Computed properties of V3Si5C8 (P3m1)

V3Si5C8 was built from Ta3Si5C8 (P3m1; itself made from SiC by substitution) by replacing Ta by V.

Method
VASP relaxed the cell in PBEsol, with PBE PAW potentials (C, Si, V_sv), a 520 eV cutoff, Gaussian smearing of 0.1 eV. A copy was also relaxed with the machine-learned potential MACE-MPA-0.

Computing times, on virtual CPUs of a shared Intel Xeon server
Method | k-points | One run
PBEsol (VASP) | 11×11×2 | not given
MACE-MPA-0 | n/a | under 1 s on 1 CPU
PBEsol+DMFT (w2dynamics) | 12×12×2 | 27 min on 8 CPUs
One run is the wall time to compute the 16-atom cell from scratch, at fixed geometry with those k-points, plus any analysis of its bands, orbitals and charges, which differs between methods. DMFT's k-points and times are for primitive cells, which can have fewer atoms, and one run covers its bands and all the iterations of its loop.

The formation energy's elemental references include diamond-cubic C. The spins were started parallel, and another order may lie lower.

Structure
The crystal is trigonal (P3m1). Its primitive cell in extended XYZ format, in Å:
16
Lattice="3.0897 0 0 -1.5448 2.6757 0 0 0 20.7584" pbc="T T T"
C 1.545 0.892 7.875
C 0 1.784 2.615
C 0 0 5.124
C 0 0 0.103
C 1.545 0.892 18.113
C 0 1.784 12.884
C 0 0 15.606
C 0 0 10.376
Si 1.545 0.892 9.765
Si 0 1.784 4.531
Si 0 0 2.003
Si 0 0 17.523
Si 0 0 12.301
V 0 0 7.122
V 1.545 0.892 20.097
V 0 1.784 14.879

Stability
At 0 K, MACE-MPA-0 finds no imaginary vibration in a supercell of 64 atoms.

Properties
Property | Method and value
Formation energy (eV/atom) | PBEsol gives 0.011, MACE-MPA-0 gives −0.073
Spin moment per atom (μB) | PBEsol gives 0.06
Volume per atom (Å³) | PBEsol gives 10.73, MACE-MPA-0 gives 10.98
Bulk modulus (GPa) | MACE-MPA-0 gives 180

It has no band gap in PBEsol, and the states at the Fermi level are mainly V d. The hybrid HSE06 in the program VASP has no result, as it failed a test of convergence. Dynamical mean-field theory (PBEsol+DMFT in w2dynamics; U = 4.9 eV and J = 0.64 eV on V d) describes the paramagnet at 600 K. Such results depend on U and J. The paramagnet is a Fermi liquid. It has a mass enhancement of 1.2 and no large unscreened d moment.